Relaxed structures: Sc9ZrAl2

In Sc9ZrAl2, one Al atom in 4 was replaced by Ga, Ge or Sn. All runs used one cell of 24 atoms, in which the atoms and the lattice relaxed.

Sc9ZrAl2 (P4/mmm), relaxed in r2SCAN:
{"group": "P4/mmm", "cell": {"a": 4.464, "c": 13.616}, "sites": [["Al", "2h", 0.5, 0.5, 0.3381], ["Sc", "1a", 0, 0, 0], ["Sc", "2e", 0, 0.5, 0.5], ["Sc", "2g", 0, 0, 0.3406], ["Sc", "4i", 0, 0.5, 0.172], ["Zr", "1c", 0.5, 0.5, 0]]}

Ga substituting for Al in Sc9ZrAl2 (P4/mmm), 1 in 4, relaxed in r2SCAN:
{"group": "I4mm", "cell": {"a": 6.295, "c": 27.245}, "sites": [["Al", "2a", 0, 0, 0.3307], ["Al", "2a", 0, 0, 0.6689], ["Al", "2a", 0, 0, 0.8305], ["Ga", "2a", 0, 0, 0.1697], ["Sc", "4b", 0, 0.5, 0.0003], ["Sc", "4b", 0, 0.5, 0.1703], ["Sc", "4b", 0, 0.5, 0.3294], ["Sc", "8c", 0.2497, 0.2497, 0.0864], ["Sc", "8c", 0.2499, 0.2499, 0.2496], ["Sc", "8c", 0.25, 0.25, 0.4139], ["Zr", "2a", 0, 0, 0], ["Zr", "2a", 0, 0, 0.5003]]}

Ge substituting for Al in Sc9ZrAl2 (P4/mmm), 1 in 4, relaxed in r2SCAN:
{"group": "I4mm", "cell": {"a": 6.284, "c": 27.221}, "sites": [["Al", "2a", 0, 0, 0.3309], ["Al", "2a", 0, 0, 0.6687], ["Al", "2a", 0, 0, 0.8304], ["Ge", "2a", 0, 0, 0.1694], ["Sc", "4b", 0, 0.5, 0.0005], ["Sc", "4b", 0, 0.5, 0.1704], ["Sc", "4b", 0, 0.5, 0.329], ["Sc", "8c", 0.2494, 0.2494, 0.0868], ["Sc", "8c", 0.2498, 0.2498, 0.2493], ["Sc", "8c", 0.2499, 0.2499, 0.4138], ["Zr", "2a", 0, 0, 0.5012], ["Zr", "2a", 0, 0, 0.9997]]}

Sn substituting for Al in Sc9ZrAl2 (P4/mmm), 1 in 4, relaxed in r2SCAN:
{"group": "I4mm", "cell": {"a": 6.329, "c": 27.328}, "sites": [["Al", "2a", 0, 0, 0.3316], ["Al", "2a", 0, 0, 0.6691], ["Al", "2a", 0, 0, 0.8316], ["Sc", "4b", 0, 0.5, 0.1704], ["Sc", "4b", 0, 0.5, 0.33], ["Sc", "4b", 0, 0.5, 0.4996], ["Sc", "8c", 0.2471, 0.2471, 0.7514], ["Sc", "8c", 0.2476, 0.2476, 0.5848], ["Sc", "8c", 0.2498, 0.2498, 0.9138], ["Sn", "2a", 0, 0, 0.1687], ["Zr", "2a", 0, 0, 0.4997], ["Zr", "2a", 0, 0, 0.9992]]}
